Crystal record: Os2N (P63/mmc)

This crystal was derived from Re2N (P63/mmc) by replacing Re by Os.

We optimised the atoms and lattice with plane-wave r2SCAN in our DFT code, keeping the symmetry. For comparison we relaxed it with the hybrid HSE06 (our DFT code), PBEsol (our DFT code) and the machine-learned potential PET-OMat-S.

Computing times, on virtual CPUs of a shared AMD EPYC server
Method | k-points | One run
r2SCAN (our DFT code) | 16×16×4 | 40 s on 1 CPU
r2SCAN (VASP) | 16×16×4 | not given
PBEsol (our DFT code) | 16×16×4 | 28 s on 1 CPU
r2SCAN+rVV10 (our DFT code) | 16×16×4 | 22 s on 1 CPU
TM (VASP) | 16×16×4 | not given
HSE06 (our DFT code) | 13×13×3 | 26 s on 4 CPUs
HSEsol (our DFT code) | 13×13×3 | 23 s on 4 CPUs
PET-OMat-S | n/a | under 1 s on 1 CPU
One run is the wall time to compute the 6-atom cell from scratch, at fixed geometry with those k-points, plus any analysis of its bands, orbitals and charges, which differs between methods.

A machine-learned potential finds that this structure, once disturbed, distorts and gains at least 244 meV per atom. HSE06 tends to make a metal's bands too wide and its moments too large, so a GGA is often nearer to measurement. The density of states is a broadened average over interpolated bands, and can be 20% or more from the value at the Fermi level itself.

Hexagonal, P63/mmc (No. 194), with a = 2.756 Å, c = 10.318 Å
N 2c (1/3, 2/3, 1/4)
Os 4f (2/3, 1/3, 0.1062)

Property | r2SCAN | HSE06 | PBEsol | PET-OMat-S
Formation energy (eV/atom) | 0.748 | 0.890 | 0.654 | 0.681
Volume per atom (Å³) | 11.31 | 11.09 | 11.18 | 11.56
Density of states at E_F (states/eV per atom) | 0.64 | 0.57 | 0.65 | n/a
Highest phonon at Γ (cm⁻¹) | n/a | 481 | 434 | 377

It has no band gap in r2SCAN, and the states at the Fermi level are mainly Os d. It has none in HSE06 or HSEsol either.

At 0 K, PBEsol finds it unstable against strain. In r2SCAN it is unstable against its elements.